Relaxed structures: Ga2PAs

One point defect at a time was put into strained Ga2PAs: P vacancy; Cu interstitial; H interstitial. The perfect cell has 36 atoms. Its lattice was held, and the atoms relaxed.

Ga2PAs (Cm), under -0.75% of biaxial strain in the (11-20) plane ({110} on the underlying cubic axes), relaxed in PBEsol:
{"group": "Cm", "cell": {"a": 6.743, "b": 3.939, "c": 6.745, "beta": 109.46}, "sites": [["As", "2a", 0.1242, 0, 0.3748], ["Ga", "2a", 0.003, 0.5, 0.5073], ["Ga", "2a", 0.4979, 0.5, 0.992], ["P", "2a", 0.1248, 0.5, 0.8759]]}

A neutral P vacancy in Ga2PAs (Cm), under -0.75% of biaxial strain in the (11-20) plane ({110} on the underlying cubic axes), 36-atom cell, spin-polarized, relaxed in PBEsol:
35
Lattice="-5.6218 -3.1788 5.9085 5.6218 3.1788 5.9085 -8.992 6.3572 0" pbc="T T T"
Ga -0.024 0.007 0.042
Ga -4.471 3.163 0.026
As -3.435 2.169 1.969
Ga -1.148 3.126 1.969
Ga -7.812 3.203 1.969
P -7.854 5.588 1.969
As -2.386 -0.767 3.824
Ga -0.024 0.007 3.897
P -6.706 2.417 3.945
P 0.032 2.383 3.911
Ga 2.262 3.15 3.937
Ga -4.471 3.163 3.913
As -4.467 5.575 3.931
Ga -6.595 0.054 3.963
Ga -11.286 3.187 3.969
P -5.59 -0.796 5.937
Ga -3.36 -0.029 5.911
As -10.088 2.397 5.916
As -3.284 2.395 5.927
Ga -7.801 3.202 5.93
Ga -0.973 3.233 5.884
P -7.884 5.581 5.872
P -1.084 5.595 5.903
Ga -5.664 6.366 5.879
As 3.236 2.412 6.024
As -2.119 -0.702 7.878
Ga 0.208 0.173 7.878
P -6.733 2.348 7.878
Ga 1.514 2.846 7.878
Ga -11.242 3.214 7.878
Ga -4.503 3.152 7.878
As -4.516 5.571 7.878
As -3.284 2.395 9.829
Ga -7.801 3.202 9.825
P -7.884 5.581 9.884

A neutral Cu interstitial in Ga2PAs (Cm), under -0.75% of biaxial strain in the (11-20) plane ({110} on the underlying cubic axes), 36-atom cell, relaxed in PBEsol:
37
Lattice="-5.6218 -3.1788 5.9085 5.6218 3.1788 5.9085 -8.992 6.3572 0" pbc="T T T"
As -3.26 2.36 1.969
Ga -7.797 3.175 1.969
P -7.823 5.532 1.969
Ga -5.617 6.294 1.969
As -2.179 -0.838 3.946
P 0.074 2.335 3.939
Ga 2.276 3.11 3.94
As -4.444 5.535 3.932
Ga -8.878 6.324 3.94
Ga -6.647 -0.051 3.969
P -6.706 2.352 3.957
Ga -4.469 3.133 3.954
P -5.548 -0.844 5.909
Ga -3.346 -0.069 5.908
As -3.32 2.336 5.916
As 3.443 2.341 5.902
As -10.066 2.356 5.916
Ga -14.5 3.145 5.908
Ga -1.026 3.128 5.878
Ga -7.775 3.168 5.949
P -7.811 5.525 5.905
P -1.084 5.531 5.891
Ga -5.605 6.292 5.906
Ga 1.153 6.312 5.894
As -2.188 -0.838 7.878
Ga -6.558 -0.008 7.878
P 0.059 2.321 7.878
P -6.685 2.35 7.878
Ga -4.48 3.12 7.878
Ga 2.295 3.1 7.878
Cu -0.048 4.707 7.878
As -4.449 5.521 7.878
Ga -8.874 6.28 7.878
As -3.32 2.336 9.84
Ga -7.775 3.168 9.807
Ga -5.605 6.292 9.85
P -7.811 5.525 9.851

A neutral H interstitial in Ga2PAs (Cm), under -0.75% of biaxial strain in the (11-20) plane ({110} on the underlying cubic axes), 36-atom cell, relaxed in PBEsol:
37
Lattice="-5.6218 -3.1788 5.9085 5.6218 3.1788 5.9085 -8.992 6.3572 0" pbc="T T T"
P -7.663 5.409 1.573
As -3.372 2.387 1.95
H -8.356 5.899 2.825
Ga -6.68 0.01 3.913
P -6.723 2.38 3.897
P -0.011 2.441 3.941
Ga 2.223 3.143 3.93
Ga -4.522 3.151 3.92
As -4.489 5.558 3.916
As -2.31 -0.805 3.954
Ga -0.143 0.158 4.311
P -5.652 -0.801 5.899
Ga -3.455 -0.023 5.92
As -10.049 2.366 5.85
As -3.364 2.381 5.892
As 3.384 2.386 5.902
Ga -7.773 3.173 5.866
Ga -1.068 3.19 5.903
P -1.102 5.538 5.854
Ga -5.647 6.343 5.883
Ga 1.103 6.318 5.873
P -7.845 5.545 5.969
Ga -11.173 3.161 7.809
As -4.483 5.561 7.848
Ga -2.161 6.269 7.809
As -2.242 -0.796 7.859
Ga -6.709 0.006 7.861
P -6.74 2.374 7.852
P 0.008 2.375 7.859
Ga -4.534 3.15 7.858
Ga 2.21 3.167 7.863
Ga -8.931 6.366 7.884
As -3.351 2.373 9.815
Ga -7.809 3.179 9.816
P -7.845 5.548 9.805
Ga -5.635 6.323 9.829
Ga -8.949 6.379 11.693
